Relaxed structures: Tl2Ga2SeTe3

A uniaxial stress strained Tl2Ga2SeTe3 along [100]. Positive strain is tensile. Indices refer to the conventional cell of the ordered crystal (Fmm2). On the tetragonal axes of the simpler crystal in which Se and Te aren't told apart, [100] is of the type <001>. The atoms and the rest of the lattice relaxed, so that the only stress is the imposed one.

Tl2Ga2SeTe3 (Fmm2), -1.5% uniaxial strain along [100], relaxed in PBEsol (GPAW):
{"group": "Fmm2", "cell": {"a": 6.56, "b": 11.658, "c": 11.81}, "sites": [["Ga", "8d", 0.2435, 0, 0.5037], ["Se", "4a", 0, 0, 0.6612], ["Te", "4a", 0, 0, 0.3245], ["Te", "8c", 0, 0.1753, 0.0023], ["Tl", "8b", 0.25, 0.25, 0.2511]]}

Tl2Ga2SeTe3 (Fmm2), -0.75% uniaxial strain along [100], relaxed in PBEsol (GPAW):
{"group": "Fmm2", "cell": {"a": 6.61, "b": 11.633, "c": 11.784}, "sites": [["Ga", "8d", 0.2434, 0, 0.5038], ["Se", "4a", 0, 0, 0.661], ["Te", "4a", 0, 0, 0.3247], ["Te", "8c", 0, 0.1751, 0.0022], ["Tl", "8b", 0.25, 0.25, 0.2511]]}

Tl2Ga2SeTe3 (Fmm2), +0.75% uniaxial strain along [100], relaxed in PBEsol (GPAW):
{"group": "Fmm2", "cell": {"a": 6.71, "b": 11.587, "c": 11.731}, "sites": [["Ga", "8d", 0.2432, 0, 0.5039], ["Se", "4a", 0, 0, 0.6607], ["Te", "4a", 0, 0, 0.3252], ["Te", "8c", 0, 0.1745, 0.0022], ["Tl", "8b", 0.25, 0.25, 0.251]]}

Tl2Ga2SeTe3 (Fmm2), +1.5% uniaxial strain along [100], relaxed in PBEsol (GPAW):
{"group": "Fmm2", "cell": {"a": 6.759, "b": 11.565, "c": 11.706}, "sites": [["Ga", "8d", 0.2431, 0, 0.5039], ["Se", "4a", 0, 0, 0.6605], ["Te", "4a", 0, 0, 0.3255], ["Te", "8c", 0, 0.1742, 0.0021], ["Tl", "8b", 0.25, 0.25, 0.2509]]}

Tl2Ga2SeTe3 (Fmm2), +1.5% uniaxial strain along [100], other dimensions held, relaxed in PBEsol (GPAW):
{"group": "Fmm2", "cell": {"a": 6.759, "b": 11.61, "c": 11.757}, "sites": [["Ga", "8d", 0.2432, 0, 0.5038], ["Se", "4a", 0, 0, 0.6598], ["Te", "4a", 0, 0, 0.326], ["Te", "8c", 0, 0.1737, 0.0022], ["Tl", "8b", 0.25, 0.25, 0.251]]}
